Relaxed structures: W3NbS4Te4

Biaxial strain was applied to W3NbS4Te4 in the (010) plane. Positive strain is tensile. Indices refer to the conventional cell of the ordered crystal (Pm). The atoms and the rest of the lattice relaxed, so that the only stress is the imposed one.

W3NbS4Te4 (Pm), -2.4% biaxial strain in the (010) plane, relaxed in r2SCAN+D3(BJ):
{"group": "Pm", "cell": {"a": 5.984, "b": 3.334, "c": 13.042, "beta": 90.21}, "sites": [["Nb", "1a", 0.9669, 0, 0.9683], ["S", "1a", 0.2688, 0, 0.5968], ["S", "1a", 0.9266, 0, 0.3801], ["S", "1b", 0.0744, 0.5, 0.8442], ["S", "1b", 0.7618, 0.5, 0.6389], ["Te", "1a", 0.2429, 0, 0.139], ["Te", "1a", 0.5696, 0, 0.8496], ["Te", "1b", 0.4222, 0.5, 0.3816], ["Te", "1b", 0.7264, 0.5, 0.1083], ["W", "1a", 0.6643, 0, 0.5165], ["W", "1b", 0.0359, 0.5, 0.5024], ["W", "1b", 0.3401, 0.5, 0.9836]]}

W3NbS4Te4 (Pm), -2.4% biaxial strain in the (010) plane, relaxed in PBE+D3(BJ):
{"group": "Pm", "cell": {"a": 5.967, "b": 3.314, "c": 12.645, "beta": 90.24}, "sites": [["Nb", "1a", 0.9654, 0, 0.9687], ["S", "1a", 0.2693, 0, 0.5996], ["S", "1a", 0.9232, 0, 0.3744], ["S", "1b", 0.0772, 0.5, 0.8404], ["S", "1b", 0.7621, 0.5, 0.6429], ["Te", "1a", 0.2414, 0, 0.1452], ["Te", "1a", 0.5712, 0, 0.8451], ["Te", "1b", 0.4204, 0.5, 0.3766], ["Te", "1b", 0.7283, 0.5, 0.1146], ["W", "1a", 0.6611, 0, 0.5163], ["W", "1b", 0.036, 0.5, 0.5013], ["W", "1b", 0.3444, 0.5, 0.9844]]}

W3NbS4Te4 (Pm), -1.2% biaxial strain in the (010) plane, relaxed in r2SCAN+D3(BJ):
{"group": "Pm", "cell": {"a": 6.058, "b": 3.317, "c": 13.203, "beta": 90.21}, "sites": [["Nb", "1a", 0.9669, 0, 0.9681], ["S", "1a", 0.2709, 0, 0.5956], ["S", "1a", 0.928, 0, 0.3819], ["S", "1b", 0.0749, 0.5, 0.8454], ["S", "1b", 0.7646, 0.5, 0.6378], ["Te", "1a", 0.2385, 0, 0.1373], ["Te", "1a", 0.569, 0, 0.8515], ["Te", "1b", 0.423, 0.5, 0.3833], ["Te", "1b", 0.7221, 0.5, 0.1052], ["W", "1a", 0.6676, 0, 0.5165], ["W", "1b", 0.0374, 0.5, 0.503], ["W", "1b", 0.3372, 0.5, 0.9837]]}

W3NbS4Te4 (Pm), -1.2% biaxial strain in the (010) plane, relaxed in PBE+D3(BJ):
{"group": "Pm", "cell": {"a": 6.04, "b": 3.297, "c": 12.801, "beta": 90.24}, "sites": [["Nb", "1a", 0.9652, 0, 0.9685], ["S", "1a", 0.2723, 0, 0.5981], ["S", "1a", 0.9248, 0, 0.3764], ["S", "1b", 0.0772, 0.5, 0.8414], ["S", "1b", 0.7652, 0.5, 0.6419], ["Te", "1a", 0.2369, 0, 0.1435], ["Te", "1a", 0.5705, 0, 0.8471], ["Te", "1b", 0.4212, 0.5, 0.3784], ["Te", "1b", 0.7235, 0.5, 0.1113], ["W", "1a", 0.6646, 0, 0.5164], ["W", "1b", 0.0379, 0.5, 0.5021], ["W", "1b", 0.3406, 0.5, 0.9843]]}

W3NbS4Te4 (Pm), +1.2% biaxial strain in the (010) plane, relaxed in r2SCAN+D3(BJ):
{"group": "Pm", "cell": {"a": 6.205, "b": 3.27, "c": 13.523, "beta": 90.21}, "sites": [["Nb", "1a", 0.9646, 0, 0.969], ["S", "1a", 0.2747, 0, 0.5934], ["S", "1a", 0.9327, 0, 0.3849], ["S", "1b", 0.0775, 0.5, 0.8475], ["S", "1b", 0.7709, 0.5, 0.6355], ["Te", "1a", 0.2257, 0, 0.1347], ["Te", "1a", 0.5674, 0, 0.8549], ["Te", "1b", 0.4256, 0.5, 0.3864], ["Te", "1b", 0.7127, 0.5, 0.1003], ["W", "1a", 0.676, 0, 0.5158], ["W", "1b", 0.0416, 0.5, 0.504], ["W", "1b", 0.3306, 0.5, 0.9833]]}

W3NbS4Te4 (Pm), +1.2% biaxial strain in the (010) plane, relaxed in PBE+D3(BJ):
{"group": "Pm", "cell": {"a": 6.187, "b": 3.25, "c": 13.112, "beta": 90.24}, "sites": [["Nb", "1a", 0.9628, 0, 0.9688], ["S", "1a", 0.278, 0, 0.5957], ["S", "1a", 0.9291, 0, 0.38], ["S", "1b", 0.0796, 0.5, 0.843], ["S", "1b", 0.772, 0.5, 0.64], ["Te", "1a", 0.2245, 0, 0.1407], ["Te", "1a", 0.569, 0, 0.8506], ["Te", "1b", 0.4234, 0.5, 0.3818], ["Te", "1b", 0.7139, 0.5, 0.1056], ["W", "1a", 0.6722, 0, 0.5162], ["W", "1b", 0.0426, 0.5, 0.5034], ["W", "1b", 0.3329, 0.5, 0.9835]]}

W3NbS4Te4 (Pm), +2.4% biaxial strain in the (010) plane, relaxed in r2SCAN+D3(BJ):
{"group": "Pm", "cell": {"a": 6.278, "b": 3.252, "c": 13.684, "beta": 90.21}, "sites": [["Nb", "1a", 0.964, 0, 0.9693], ["S", "1a", 0.2748, 0, 0.5925], ["S", "1a", 0.9352, 0, 0.3862], ["S", "1b", 0.0787, 0.5, 0.8487], ["S", "1b", 0.7732, 0.5, 0.6341], ["Te", "1a", 0.2208, 0, 0.1333], ["Te", "1a", 0.5668, 0, 0.8567], ["Te", "1b", 0.427, 0.5, 0.3881], ["Te", "1b", 0.7084, 0.5, 0.0976], ["W", "1a", 0.6801, 0, 0.5153], ["W", "1b", 0.0431, 0.5, 0.5045], ["W", "1b", 0.3279, 0.5, 0.9832]]}

W3NbS4Te4 (Pm), +2.4% biaxial strain in the (010) plane, relaxed in PBE+D3(BJ):
{"group": "Pm", "cell": {"a": 6.26, "b": 3.233, "c": 13.267, "beta": 90.24}, "sites": [["Nb", "1a", 0.9628, 0, 0.9688], ["S", "1a", 0.2788, 0, 0.5946], ["S", "1a", 0.9307, 0, 0.3819], ["S", "1b", 0.0811, 0.5, 0.844], ["S", "1b", 0.7742, 0.5, 0.6388], ["Te", "1a", 0.2202, 0, 0.1392], ["Te", "1a", 0.569, 0, 0.8525], ["Te", "1b", 0.424, 0.5, 0.3836], ["Te", "1b", 0.7098, 0.5, 0.1024], ["W", "1a", 0.675, 0, 0.5159], ["W", "1b", 0.0441, 0.5, 0.5042], ["W", "1b", 0.3302, 0.5, 0.9834]]}

W3NbS4Te4 (Pm), +2.4% biaxial strain in the (010) plane, other dimensions held, relaxed in r2SCAN+D3(BJ):
{"group": "Pm", "cell": {"a": 6.278, "b": 3.301, "c": 13.684, "beta": 90.21}, "sites": [["Nb", "1a", 0.9654, 0, 0.9675], ["S", "1a", 0.273, 0, 0.593], ["S", "1a", 0.9349, 0, 0.3884], ["S", "1b", 0.076, 0.5, 0.8484], ["S", "1b", 0.7707, 0.5, 0.6344], ["Te", "1a", 0.2259, 0, 0.1311], ["Te", "1a", 0.5666, 0, 0.8567], ["Te", "1b", 0.4269, 0.5, 0.3902], ["Te", "1b", 0.711, 0.5, 0.0953], ["W", "1a", 0.6786, 0, 0.5165], ["W", "1b", 0.0422, 0.5, 0.5058], ["W", "1b", 0.3287, 0.5, 0.9821]]}

W3NbS4Te4 (Pm), +2.4% biaxial strain in the (010) plane, other dimensions held, relaxed in PBE+D3(BJ):
{"group": "Pm", "cell": {"a": 6.26, "b": 3.276, "c": 13.267, "beta": 90.24}, "sites": [["Nb", "1a", 0.9642, 0, 0.9681], ["S", "1a", 0.277, 0, 0.5945], ["S", "1a", 0.9308, 0, 0.3829], ["S", "1b", 0.0791, 0.5, 0.8444], ["S", "1b", 0.7718, 0.5, 0.6385], ["Te", "1a", 0.224, 0, 0.1379], ["Te", "1a", 0.5689, 0, 0.8531], ["Te", "1b", 0.424, 0.5, 0.3849], ["Te", "1b", 0.7121, 0.5, 0.1011], ["W", "1a", 0.6745, 0, 0.5165], ["W", "1b", 0.0428, 0.5, 0.5046], ["W", "1b", 0.3309, 0.5, 0.983]]}
